Relaxed structures: Nb3W4Mo4

Films of Nb3W4Mo4 were cut with (100) or (110) faces. Each has the bulk's composition, and bare surfaces. Indices refer to the conventional cell of the ordered crystal (C2/m). The in-plane lattice was held at the bulk's, and all atoms relaxed.

Nb3W4Mo4 (C2/m), relaxed in PBEsol:
{"group": "C2/m", "cell": {"a": 28.588, "b": 4.482, "c": 2.747, "beta": 93.79}, "sites": [["Mo", "4i", 0.0457, 0.5, 0.366], ["Mo", "4i", 0.1826, 0, 0.4534], ["Nb", "2a", 0, 0, 0], ["Nb", "4i", 0.1371, 0.5, 0.0953], ["W", "4i", 0.0911, 0, 0.7209], ["W", "4i", 0.2279, 0.5, 0.8139]]}

The (100) surface of Nb3W4Mo4 (C2/m), 14.3 Å film, relaxed in r2SCAN:
11
Lattice="4.5089 0 0 0 2.7664 0 0 0 26.0042" pbc="T T F"
W 0 2.672 6.645
Mo 2.254 0.855 7.733
Nb 0 1.817 9.062
W 2.254 2.76 10.385
Mo 0 0.885 11.696
Nb 2.254 1.814 13.002
Mo 0 2.743 14.309
W 2.254 0.868 15.619
Nb 0 1.811 16.943
Mo 2.254 0.007 18.271
W 0 0.956 19.359

The (100) surface of Nb3W4Mo4 (C2/m), 14.3 Å film, relaxed in PBEsol:
11
Lattice="4.4823 0 0 0 2.7475 0 0 0 26.0042" pbc="T T F"
W 0 2.65 6.686
Mo 2.241 0.847 7.77
Nb 0 1.797 9.094
W 2.241 2.734 10.405
Mo 0 0.88 11.706
Nb 2.241 1.802 13.002
Mo 0 2.723 14.298
W 2.241 0.869 15.599
Nb 0 1.806 16.91
Mo 2.241 0.009 18.234
W 0 0.953 19.318

The (110) surface of Nb3W4Mo4 (C2/m), 8.9 Å film, relaxed in r2SCAN:
22
Lattice="2.7664 0.0005 0 -0.9494 14.5319 0 0 0 21.4507" pbc="T T F"
Mo 0.945 1.133 6.636
Nb 0.09 3.63 6.874
W 1.839 6.176 7.411
Mo 0.919 8.663 7.8
W 0.002 11.208 8.214
Nb 1.794 13.79 8.399
W 1.805 1.881 8.875
Mo 0.927 4.491 9.277
W -0.014 7.025 9.73
Nb 1.811 9.597 10.149
Mo 0.868 12.201 10.535
Mo 0.948 0.231 10.915
Nb 0.006 2.835 11.302
W 1.83 5.407 11.72
Mo 0.889 7.941 12.174
W 0.011 10.551 12.575
Nb 1.84 13.174 13.052
W 1.815 1.224 13.236
Mo 0.897 3.769 13.65
W -0.022 6.255 14.039
Nb 1.726 8.801 14.577
Mo 0.871 11.298 14.815

The (110) surface of Nb3W4Mo4 (C2/m), 8.9 Å film, relaxed in PBEsol:
22
Lattice="2.7475 0.0002 0 -0.9446 14.4379 0 0 0 21.4507" pbc="T T F"
Mo 0.926 1.116 6.666
Nb 0.082 3.592 6.905
W 1.822 6.125 7.423
Mo 0.91 8.598 7.816
W -0.01 11.131 8.222
Nb 1.779 13.699 8.419
W 1.795 1.865 8.896
Mo 0.917 4.455 9.292
W -0.014 6.98 9.737
Nb 1.8 9.539 10.149
Mo 0.866 12.126 10.536
Mo 0.937 0.225 10.915
Nb 0.002 2.811 11.302
W 1.817 5.371 11.714
Mo 0.886 7.896 12.159
W 0.008 10.486 12.554
Nb 1.827 13.09 13.032
W 1.813 1.22 13.229
Mo 0.893 3.752 13.635
W -0.02 6.226 14.028
Nb 1.721 8.759 14.546
Mo 0.876 11.234 14.784
